Relaxed structures: Mg2ZnPd

Films of Mg2ZnPd with (110) faces were cut to different thicknesses. Each has the bulk's composition, and bare surfaces. The in-plane lattice was held at the bulk's, and all atoms relaxed.

The (110) surface of Mg2ZnPd (Fm-3m), 4.6 Å film, relaxed in PBE (VASP):
8
Lattice="6.458 0 0 0 4.5665 0 0 0 15.2837" pbc="T T F"
Mg 1.532 0 6.28
Mg 4.926 0 6.28
Zn 3.229 2.283 6.686
Pd 0 2.283 6.923
Pd 3.229 0 8.36
Zn 0 0 8.597
Mg 1.697 2.283 9.004
Mg 4.761 2.283 9.004

The (110) surface of Mg2ZnPd (Fm-3m), 6.9 Å film, relaxed in PBE (VASP):
12
Lattice="6.458 0 0 0 4.5665 0 0 0 17.5675" pbc="T T F"
Zn 3.229 2.283 6.436
Mg 1.574 0 6.451
Mg 4.884 0 6.451
Pd 0 2.283 6.719
Zn 0 0 8.784
Pd 3.229 0 8.784
Mg 1.665 2.283 8.784
Mg 4.793 2.283 8.784
Pd 0 2.283 10.849
Mg 1.574 0 11.116
Mg 4.884 0 11.116
Zn 3.229 2.283 11.131

The (110) surface of Mg2ZnPd (Fm-3m), 9.1 Å film, relaxed in PBE (VASP):
16
Lattice="6.458 0 0 0 4.5665 0 0 0 19.8512" pbc="T T F"
Mg 1.566 0 6.243
Mg 4.892 0 6.243
Zn 3.229 2.283 6.641
Pd 0 2.283 6.779
Zn 0 0 8.486
Pd 3.229 0 8.489
Mg 1.61 2.283 8.937
Mg 4.849 2.283 8.937
Mg 1.62 0 10.914
Mg 4.839 0 10.914
Pd 0 2.283 11.362
Zn 3.229 2.283 11.365
Pd 3.229 0 13.072
Zn 0 0 13.21
Mg 1.663 2.283 13.608
Mg 4.795 2.283 13.608

The (110) surface of Mg2ZnPd (Fm-3m), 11.4 Å film, relaxed in PBE (VASP):
20
Lattice="6.458 0 0 0 4.5665 0 0 0 22.1349" pbc="T T F"
Mg 1.581 0 6.382
Mg 4.877 0 6.382
Zn 3.229 2.283 6.511
Pd 0 2.283 6.744
Zn 0 0 8.669
Pd 3.229 0 8.744
Mg 1.634 2.283 8.827
Mg 4.824 2.283 8.827
Mg 1.599 0 11.067
Mg 4.859 0 11.067
Pd 0 2.283 11.067
Zn 3.229 2.283 11.067
Mg 1.634 2.283 13.308
Mg 4.824 2.283 13.308
Pd 3.229 0 13.391
Zn 0 0 13.466
Pd 0 2.283 15.391
Zn 3.229 2.283 15.624
Mg 1.581 0 15.753
Mg 4.877 0 15.753
